Relaxed structures: YGeS

Films of YGeS with (101) faces were cut to different thicknesses. Each has the bulk's composition, and bare surfaces. Indices refer to the conventional cell of the ordered crystal (P4/nmm). The in-plane lattice was held at the bulk's, and all atoms relaxed.

The (101) surface of YGeS (P4/nmm), 6.9 Å film, relaxed in r2SCAN:
12
Lattice="9.6033 0 0 0 3.7705 0 0 0 18.9928" pbc="T T F"
S 3.997 1.885 6.545
Ge 9.373 1.885 7.013
Y 2.466 0 7.556
Ge 8.073 0 7.697
Y 6.006 1.885 8.379
S 1.489 1.885 9.436
S 4.364 0 9.557
Y 9.451 0 10.614
Ge 7.384 1.885 11.296
Y 3.388 1.885 11.437
Ge 6.084 0 11.98
S 1.857 0 12.447

The (101) surface of YGeS (P4/nmm), 6.9 Å film, relaxed in PBEsol:
12
Lattice="9.4514 0 0 0 3.7352 0 0 0 18.9928" pbc="T T F"
S 3.96 1.868 6.57
Ge 9.29 1.868 7.088
Y 2.425 0 7.564
Ge 7.944 0 7.723
Y 5.911 1.868 8.419
S 1.482 1.868 9.427
S 4.279 0 9.566
Y 9.301 0 10.574
Ge 7.269 1.868 11.27
Y 3.336 1.868 11.429
Ge 5.923 0 11.905
S 1.801 0 12.423

The (101) surface of YGeS (P4/nmm), 13.7 Å film, relaxed in r2SCAN:
24
Lattice="9.6033 0 0 0 3.7705 0 0 0 25.8551" pbc="T T F"
S 3.547 1.885 6.251
Y 2.244 0 7.619
Ge 9.4 1.885 7.649
Y 5.694 1.885 7.785
Ge 7.927 0 8.361
S 4.415 0 9.172
S 1.471 1.885 9.639
Ge 7.411 1.885 10.381
Y 4.32 1.885 11.189
Y 0.115 0 11.323
Ge 6.569 0 12.113
S 2.758 0 12.477
S 0.096 1.885 13.378
Ge 5.888 1.885 13.742
Y 2.739 1.885 14.532
Y 8.137 0 14.666
Ge 5.046 0 15.474
S 1.383 0 16.216
S 8.042 1.885 16.683
Ge 4.53 1.885 17.494
Y 6.763 0 18.07
Ge 3.058 0 18.206
Y 0.61 1.885 18.236
S 8.91 0 19.604

The (101) surface of YGeS (P4/nmm), 13.7 Å film, relaxed in PBEsol:
24
Lattice="9.4514 0 0 0 3.7352 0 0 0 25.8551" pbc="T T F"
S 3.467 1.868 6.308
Y 2.211 0 7.71
Ge 9.266 1.868 7.74
Y 5.593 1.868 7.812
Ge 7.78 0 8.462
S 4.381 0 9.219
S 1.515 1.868 9.724
Ge 7.305 1.868 10.413
Y 4.229 1.868 11.194
Y 0.133 0 11.334
Ge 6.463 0 12.113
S 2.716 0 12.5
S 0.092 1.868 13.355
Ge 5.798 1.868 13.742
Y 2.676 1.868 14.521
Y 8.031 0 14.661
Ge 4.955 0 15.442
S 1.294 0 16.131
S 7.879 1.868 16.637
Ge 4.48 1.868 17.393
Y 6.668 0 18.043
Ge 2.994 0 18.115
Y 0.598 1.868 18.145
S 8.793 0 19.548

The (101) surface of YGeS (P4/nmm), 17.2 Å film, relaxed in r2SCAN:
30
Lattice="9.6033 0 0 0 3.7705 0 0 0 29.2862" pbc="T T F"
S 3.586 1.885 6.242
Y 2.258 0 7.585
Ge 9.404 1.885 7.616
Y 5.733 1.885 7.789
Ge 7.959 0 8.374
S 4.418 0 9.161
S 1.456 1.885 9.587
Ge 7.382 1.885 10.432
Y 4.337 1.885 11.172
Y 0.101 0 11.268
Ge 6.616 0 12.131
S 2.753 0 12.402
S 0.066 1.885 13.312
Ge 5.885 1.885 13.78
Y 2.671 1.885 14.473
Y 8.287 0 14.813
Ge 5.073 0 15.506
S 1.288 0 15.974
S 8.204 1.885 16.885
Ge 4.341 1.885 17.155
Y 1.254 1.885 18.018
Y 6.621 0 18.115
Ge 3.575 0 18.854
S 9.502 0 19.699
S 6.54 1.885 20.125
Ge 2.998 1.885 20.913
Y 5.224 0 21.497
Ge 1.554 0 21.671
Y 8.7 1.885 21.701
S 7.371 0 23.044

The (101) surface of YGeS (P4/nmm), 17.2 Å film, relaxed in PBEsol:
30
Lattice="9.4514 0 0 0 3.7352 0 0 0 29.2862" pbc="T T F"
S 3.522 1.868 6.315
Y 2.234 0 7.688
Ge 9.287 1.868 7.722
Y 5.645 1.868 7.835
Ge 7.831 0 8.5
S 4.393 0 9.218
S 1.512 1.868 9.694
Ge 7.285 1.868 10.47
Y 4.245 1.868 11.189
Y 0.128 0 11.305
Ge 6.51 0 12.149
S 2.717 0 12.444
S 0.063 1.868 13.32
Ge 5.781 1.868 13.789
Y 2.631 1.868 14.475
Y 8.153 0 14.811
Ge 5.004 0 15.497
S 1.27 0 15.967
S 8.067 1.868 16.843
Ge 4.275 1.868 17.137
Y 1.204 1.868 17.981
Y 6.539 0 18.098
Ge 3.499 0 18.817
S 9.272 0 19.592
S 6.392 1.868 20.068
Ge 2.953 1.868 20.787
Y 5.139 0 21.451
Ge 1.497 0 21.564
Y 8.55 1.868 21.598
S 7.262 0 22.972
